Relaxed structures: TiTaCu2

In TiTaCu2, every Cu atom was replaced by Ru or Ag. Each began in the structure of TiTaCu2, and the atoms and the lattice relaxed within its symmetry.

TiTaCu2 (P-6m2), relaxed in PBE (VASP):
{"group": "P-6m2", "cell": {"a": 2.765, "c": 9.185}, "sites": [["Cu", "2h", "1/3", "2/3", 0.2473], ["Ta", "1b", 0, 0, 0.5], ["Ti", "1a", 0, 0, 0]]}

TiTaRu2 (P-6m2), unstable to distortion according to a learned potential, relaxed in PBEsol (our DFT code):
{"group": "P-6m2", "cell": {"a": 2.894, "c": 8.285}, "sites": [["Ru", "2h", "1/3", "2/3", 0.2372], ["Ta", "1b", 0, 0, 0.5], ["Ti", "1a", 0, 0, 0]]}

TiTaRu2 (P-6m2), unstable to distortion according to a learned potential, relaxed in PBE (VASP):
{"group": "P-6m2", "cell": {"a": 2.935, "c": 8.351}, "sites": [["Ru", "2h", "1/3", "2/3", 0.237], ["Ta", "1b", 0, 0, 0.5], ["Ti", "1a", 0, 0, 0]]}

TiTaAg2 (P-6m2), relaxed in PBEsol (our DFT code):
{"group": "P-6m2", "cell": {"a": 2.816, "c": 9.766}, "sites": [["Ag", "2h", "1/3", "2/3", 0.2471], ["Ta", "1b", 0, 0, 0.5], ["Ti", "1a", 0, 0, 0]]}

TiTaAg2 (P-6m2), relaxed in PBE (VASP):
{"group": "P-6m2", "cell": {"a": 2.857, "c": 9.948}, "sites": [["Ag", "2h", "1/3", "2/3", 0.2471], ["Ta", "1b", 0, 0, 0.5], ["Ti", "1a", 0, 0, 0]]}

TiTaAg2 (P-6m2), held on the lattice of TiTaCu2, relaxed in r2SCAN (our DFT code):
{"group": "P-6m2", "cell": {"a": 2.743, "c": 9.076}, "sites": [["Ag", "2h", "1/3", "2/3", 0.2445], ["Ta", "1b", 0, 0, 0.5], ["Ti", "1a", 0, 0, 0]]}

TiTaAg2 (P-6m2), held on the lattice of TiTaCu2, relaxed in PBEsol (our DFT code):
{"group": "P-6m2", "cell": {"a": 2.719, "c": 9.044}, "sites": [["Ag", "2h", "1/3", "2/3", 0.2445], ["Ta", "1b", 0, 0, 0.5], ["Ti", "1a", 0, 0, 0]]}

TiTaAg2 (P-6m2), held on the lattice of TiTaCu2, relaxed in PBE (VASP):
{"group": "P-6m2", "cell": {"a": 2.764, "c": 9.187}, "sites": [["Ag", "2h", "1/3", "2/3", 0.2446], ["Ta", "1b", 0, 0, 0.5], ["Ti", "1a", 0, 0, 0]]}
